Trigonal ZrSi3C3Sn from first principles

ZrSi3C3Sn was derived from GeSi3C3Sn (P3m1; itself made from SiC by substitution) by replacing Ge by Zr.

How was it computed?
Structure relaxed by PBEsol in the program VASP. Relaxed separately: the machine-learned potential PET-OMAD-S.

Computing times, on virtual CPUs of a shared server
Method | k-points | One run
PBEsol (VASP) | 14×14×4 | 3.2 min on 2 CPUs
r2SCAN+rVV10 (VASP) | 14×14×4 | 8.5 min on 4 CPUs
PET-OMAD-S | n/a | under 1 s on 1 CPU
One run is the wall time to compute the 8-atom cell from scratch, at fixed geometry with those k-points, plus any analysis of its bands, orbitals and charges, which differs between methods.

A machine-learned potential finds that this structure, once disturbed, distorts and gains at least 68 meV per atom. The density of states is a broadened average over interpolated bands, and can be 20% or more from the value at the Fermi level itself. The formation energy's elemental references include diamond-cubic C.

What does the calculation predict?
Property | PBEsol | PET-OMAD-S
Formation energy (eV/atom) | 0.294 | 0.272
Volume per atom (Å³) | 14.39 | 14.32
Density of states at E_F (states/eV per atom) | 0.29 | n/a

It has no band gap in PBEsol, and the states at the Fermi level are mainly Zr d.

What is known of its stability?
At 0 K, PET-OMAD-S finds a vibration that is very soft or unstable. In PBEsol it is unstable against its elements.

Where are the atoms?
The crystal is trigonal (P3m1). Its primitive cell in JSON:
{"lattice_angstrom": [[1.5974, 0.0, 2.7668], [-3.1948, 0.0, 0.0], [0.0, -13.0267, 0.0]], "species": ["C", "C", "C", "Si", "Si", "Si", "Zr", "Sn"], "fractional": [[0.6667, 0.3333, 0.775], [0.0, 0.0, 0.5346], [0.0, 0.0, 0.9639], [0.6667, 0.3333, 0.916], [0.3333, 0.6667, 0.487], [0.0, 0.0, 0.1073], [0.3333, 0.6667, 0.2657], [0.0, 0.0, 0.7024]]}